Relaxed structures: Pt2CuIn

Superlattices of Pt2CuIn and Pt2AuIn were built with (001) interfaces. Each has n planes of Cu and then n of Au, and n was varied. Each stands free: its atoms and lattice relaxed, so the two kinds of layer share one in-plane lattice. The two pure crystals are given unstrained, in the same structure.

Pt2CuIn (I4/mmm), relaxed in PBEsol (Quantum ESPRESSO):
{"group": "I4/mmm", "cell": {"a": 4.027, "c": 7.448}, "sites": [["Cu", "2a", 0, 0, 0], ["In", "2b", 0, 0, 0.5], ["Pt", "4d", 0, 0.5, 0.25]]}

Pt4CuAuIn2 (P4/mmm), 1 + 1 superlattice, relaxed in PBEsol (Quantum ESPRESSO):
{"group": "P4/mmm", "cell": {"a": 4.079, "c": 7.58}, "sites": [["Au", "1a", 0, 0, 0], ["Cu", "1d", 0.5, 0.5, 0.5], ["In", "1b", 0, 0, 0.5], ["In", "1c", 0.5, 0.5, 0], ["Pt", "4i", 0, 0.5, 0.2603]]}

Pt4CuAuIn2 (P4/nmm), 2 + 2 superlattice, relaxed in PBEsol (Quantum ESPRESSO):
{"group": "P4/nmm", "origin": 2, "cell": {"a": 4.075, "c": 15.205}, "sites": [["Au", "2c", 0.25, 0.25, 0.3706], ["Cu", "2c", 0.25, 0.25, 0.879], ["In", "2c", 0.25, 0.25, 0.1206], ["In", "2c", 0.25, 0.25, 0.629], ["Pt", "2a", 0.25, 0.75, 0], ["Pt", "2b", 0.25, 0.75, 0.5], ["Pt", "4f", 0.25, 0.75, 0.2403]]}

Pt2AuIn (I4/mmm), relaxed in PBEsol (Quantum ESPRESSO):
{"group": "I4/mmm", "cell": {"a": 4.137, "c": 7.695}, "sites": [["Au", "2a", 0, 0, 0], ["In", "2b", 0, 0, 0.5], ["Pt", "4d", 0, 0.5, 0.25]]}
